Relaxed structures: MnCoGe

Films of MnCoGe with (11-20) faces were cut to different thicknesses. Each has the bulk's composition, and bare surfaces. Indices refer to the conventional cell of the ordered crystal (P63/mmc). The in-plane lattice was held at the bulk's, and all atoms relaxed.

MnCoGe (P63/mmc), spin-polarized, relaxed in PBEsol (GPAW):
{"group": "P6_3/mmc", "cell": {"a": 4.03, "c": 5.032}, "sites": [["Co", "2d", "1/3", "2/3", 0.75], ["Ge", "2c", "1/3", "2/3", 0.25], ["Mn", "2a", 0, 0, 0]]}

The (11-20) surface of MnCoGe (P63/mmc), 4.0 Å film, spin-polarized, relaxed in PBEsol (GPAW):
12
Lattice="5.0318 0 0 0 6.9799 0 0 0 15.0112" pbc="T T F"
Ge 3.774 1.365 6.283
Ge 1.258 5.615 6.283
Co 1.258 1.218 6.434
Co 3.774 5.762 6.434
Mn 0 3.49 6.882
Mn 2.516 3.49 6.882
Mn 0 0 8.129
Mn 2.516 0 8.129
Co 3.774 2.272 8.577
Co 1.258 4.708 8.577
Ge 1.258 2.125 8.728
Ge 3.774 4.855 8.728

The (11-20) surface of MnCoGe (P63/mmc), 6.0 Å film, spin-polarized, relaxed in PBEsol (GPAW):
18
Lattice="5.0318 0 0 0 6.9799 0 0 0 17.0224" pbc="T T F"
Ge 3.774 1.299 6.312
Ge 1.258 5.681 6.312
Co 1.258 1.058 6.53
Co 3.774 5.922 6.53
Mn 0 3.49 6.602
Mn 2.516 3.49 6.602
Mn 0 0 8.511
Mn 2.516 0 8.511
Ge 1.258 2.294 8.511
Co 3.774 2.276 8.511
Co 1.258 4.704 8.511
Ge 3.774 4.686 8.511
Mn 0 3.49 10.42
Mn 2.516 3.49 10.42
Co 1.258 1.058 10.492
Co 3.774 5.922 10.492
Ge 3.774 1.299 10.71
Ge 1.258 5.681 10.71

The (11-20) surface of MnCoGe (P63/mmc), 8.0 Å film, spin-polarized, relaxed in PBEsol (GPAW):
24
Lattice="5.0318 0 0 0 6.9799 0 0 0 19.0335" pbc="T T F"
Ge 3.774 1.326 6.325
Ge 1.258 5.654 6.325
Co 1.258 1.046 6.491
Co 3.774 5.933 6.491
Mn 0 3.49 6.608
Mn 2.516 3.49 6.608
Mn 0 0 8.435
Mn 2.516 0 8.435
Ge 1.258 2.319 8.477
Ge 3.774 4.66 8.477
Co 3.774 2.306 8.572
Co 1.258 4.673 8.572
Co 1.258 1.184 10.462
Co 3.774 5.796 10.462
Ge 3.774 1.17 10.557
Mn 0 3.49 10.599
Mn 2.516 3.49 10.599
Ge 1.258 5.809 10.557
Mn 0 0 12.426
Mn 2.516 0 12.426
Co 3.774 2.444 12.542
Co 1.258 4.536 12.542
Ge 1.258 2.164 12.708
Ge 3.774 4.816 12.708
